Relaxed structures: La2CrMoO8

A uniaxial stress strained La2CrMoO8 along [001]. Positive strain is tensile. Indices refer to the conventional cell of the ordered crystal (C2). The atoms and the rest of the lattice relaxed, so that the only stress is the imposed one.

La2CrMoO8 (C2), +1% uniaxial strain along [001], spin-polarized, relaxed in PBEsol:
{"group": "C2", "cell": {"a": 7.269, "b": 11.6, "c": 5.143, "beta": 132.54}, "sites": [["Cr", "2b", 0, 0.6169, 0.5], ["La", "2a", 0, 0.8707, 0], ["La", "2b", 0, 0.1274, 0.5], ["Mo", "2a", 0, 0.3938, 0], ["O", "4c", 0.1337, 0.3, 0.8908], ["O", "4c", 0.1441, 0.7031, 0.4011], ["O", "4c", 0.2229, 0.5355, 0.8955], ["O", "4c", 0.2377, 0.957, 0.5815]]}

La2CrMoO8 (C2), +1% uniaxial strain along [001], spin-polarized, relaxed in r2SCAN (doubtful):
{"group": "C2", "cell": {"a": 7.459, "b": 11.703, "c": 5.257, "beta": 134.17}, "sites": [["Cr", "2b", 0, 0.377, 0.5], ["La", "2a", 0, 0.1264, 0], ["La", "2b", 0, 0.8746, 0.5], ["Mo", "2a", 0, 0.6205, 0], ["O", "4c", 0.1372, 0.7033, 0.8905], ["O", "4c", 0.1473, 0.2925, 0.4055], ["O", "4c", 0.2371, 0.4601, 0.8896], ["O", "4c", 0.2498, 0.0449, 0.6073]]}

La2CrMoO8 (C2), +1% uniaxial strain along [001], spin-polarized, relaxed in HSE06 (doubtful):
{"group": "C2", "cell": {"a": 7.452, "b": 11.7, "c": 5.252, "beta": 134.33}, "sites": [["Cr", "2b", 0, 0.3765, 0.5], ["La", "2a", 0, 0.1261, 0], ["La", "2b", 0, 0.8747, 0.5], ["Mo", "2a", 0, 0.6216, 0], ["O", "4c", 0.1355, 0.7029, 0.8891], ["O", "4c", 0.1464, 0.2927, 0.4041], ["O", "4c", 0.2386, 0.4593, 0.8888], ["O", "4c", 0.249, 0.5457, 0.3884]]}

La2CrMoO8 (C2), +2% uniaxial strain along [001], spin-polarized, relaxed in PBEsol (doubtful):
{"group": "C2", "cell": {"a": 7.34, "b": 11.608, "c": 5.195, "beta": 133.53}, "sites": [["Cr", "2b", 0, 0.62, 0.5], ["La", "2a", 0, 0.8724, 0], ["La", "2b", 0, 0.1265, 0.5], ["Mo", "2a", 0, 0.3868, 0], ["O", "4c", 0.1365, 0.2982, 0.8905], ["O", "4c", 0.1452, 0.7048, 0.4026], ["O", "4c", 0.2302, 0.5378, 0.8923], ["O", "4c", 0.2409, 0.9563, 0.5906]]}

La2CrMoO8 (C2), +2% uniaxial strain along [001], spin-polarized, relaxed in r2SCAN (doubtful):
{"group": "C2", "cell": {"a": 7.428, "b": 11.682, "c": 5.215, "beta": 133.33}, "sites": [["Cr", "2b", 0, 0.3789, 0.5], ["La", "2a", 0, 0.1277, 0], ["La", "2b", 0, 0.8741, 0.5], ["Mo", "2a", 0, 0.6163, 0], ["O", "4c", 0.1352, 0.7023, 0.8902], ["O", "4c", 0.1461, 0.2936, 0.4028], ["O", "4c", 0.2338, 0.4613, 0.8903], ["O", "4c", 0.2487, 0.0442, 0.6031]]}

La2CrMoO8 (C2), +2% uniaxial strain along [001], spin-polarized, relaxed in HSE06 (doubtful):
{"group": "C2", "cell": {"a": 7.428, "b": 11.677, "c": 5.214, "beta": 133.55}, "sites": [["Cr", "2b", 0, 0.3781, 0.5], ["La", "2a", 0, 0.1274, 0], ["La", "2b", 0, 0.8744, 0.5], ["Mo", "2a", 0, 0.6178, 0], ["O", "4c", 0.1336, 0.702, 0.8887], ["O", "4c", 0.1452, 0.2937, 0.4015], ["O", "4c", 0.2358, 0.4604, 0.8889], ["O", "4c", 0.2498, 0.545, 0.3918]]}

La2CrMoO8 (C2), +3% uniaxial strain along [001], spin-polarized, relaxed in PBEsol:
{"group": "C2", "cell": {"a": 7.42, "b": 11.618, "c": 5.248, "beta": 134.68}, "sites": [["Cr", "2b", 0, 0.6239, 0.5], ["La", "2a", 0, 0.8744, 0], ["La", "2b", 0, 0.1253, 0.5], ["Mo", "2a", 0, 0.3776, 0], ["O", "4c", 0.141, 0.2961, 0.8899], ["O", "4c", 0.1491, 0.7075, 0.4093], ["O", "4c", 0.2371, 0.5409, 0.8897], ["O", "4c", 0.246, 0.9549, 0.6021]]}

La2CrMoO8 (C2), +3% uniaxial strain along [001], spin-polarized, relaxed in r2SCAN (doubtful):
{"group": "C2", "cell": {"a": 7.397, "b": 11.657, "c": 5.173, "beta": 132.46}, "sites": [["Cr", "2b", 0, 0.3808, 0.5], ["La", "2a", 0, 0.1291, 0], ["La", "2b", 0, 0.8737, 0.5], ["Mo", "2a", 0, 0.6121, 0], ["O", "4c", 0.1335, 0.7012, 0.89], ["O", "4c", 0.1455, 0.2946, 0.4014], ["O", "4c", 0.2299, 0.4625, 0.8914], ["O", "4c", 0.2476, 0.0437, 0.5986]]}

La2CrMoO8 (C2), +3% uniaxial strain along [001], spin-polarized, relaxed in HSE06 (doubtful):
{"group": "C2", "cell": {"a": 7.406, "b": 11.651, "c": 5.177, "beta": 132.76}, "sites": [["Cr", "2b", 0, 0.3797, 0.5], ["La", "2a", 0, 0.1287, 0], ["La", "2b", 0, 0.8741, 0.5], ["Mo", "2a", 0, 0.6142, 0], ["O", "4c", 0.1321, 0.7011, 0.8884], ["O", "4c", 0.1446, 0.2946, 0.3999], ["O", "4c", 0.2326, 0.4615, 0.8894], ["O", "4c", 0.2494, 0.0445, 0.6047]]}

La2CrMoO8 (C2), +3% uniaxial strain along [001], other dimensions held, spin-polarized, relaxed in PBEsol:
{"group": "C2", "cell": {"a": 7.312, "b": 11.603, "c": 5.245, "beta": 132.56}, "sites": [["Cr", "2b", 0, 0.6184, 0.5], ["La", "2a", 0, 0.8727, 0], ["La", "2b", 0, 0.1272, 0.5], ["Mo", "2a", 0, 0.3901, 0], ["O", "4c", 0.1347, 0.2989, 0.8907], ["O", "4c", 0.1435, 0.7038, 0.3994], ["O", "4c", 0.2269, 0.5376, 0.8887], ["O", "4c", 0.2407, 0.9555, 0.5929]]}

La2CrMoO8 (C2), +3% uniaxial strain along [001], other dimensions held, spin-polarized, relaxed in r2SCAN (doubtful):
{"group": "C2", "cell": {"a": 7.596, "b": 11.72, "c": 5.297, "beta": 134.1}, "sites": [["Cr", "2b", 0, 0.1236, 0.5], ["La", "2a", 0, 0.3727, 0], ["La", "2b", 0, 0.6248, 0.5], ["Mo", "2a", 0, 0.878, 0], ["O", "4c", 0.134, 0.797, 0.3813], ["O", "4c", 0.1444, 0.2074, 0.8861], ["O", "4c", 0.2385, 0.0414, 0.5893], ["O", "4c", 0.2471, 0.9546, 0.1071]]}

La2CrMoO8 (C2), +3% uniaxial strain along [001], other dimensions held, spin-polarized, relaxed in HSE06 (doubtful):
{"group": "C2", "cell": {"a": 7.568, "b": 11.717, "c": 5.292, "beta": 134.1}, "sites": [["Cr", "2b", 0, 0.124, 0.5], ["La", "2a", 0, 0.3728, 0], ["La", "2b", 0, 0.6247, 0.5], ["Mo", "2a", 0, 0.8773, 0], ["O", "4c", 0.1317, 0.7974, 0.3783], ["O", "4c", 0.1429, 0.2073, 0.885], ["O", "4c", 0.2397, 0.042, 0.5924], ["O", "4c", 0.2461, 0.9539, 0.1088]]}
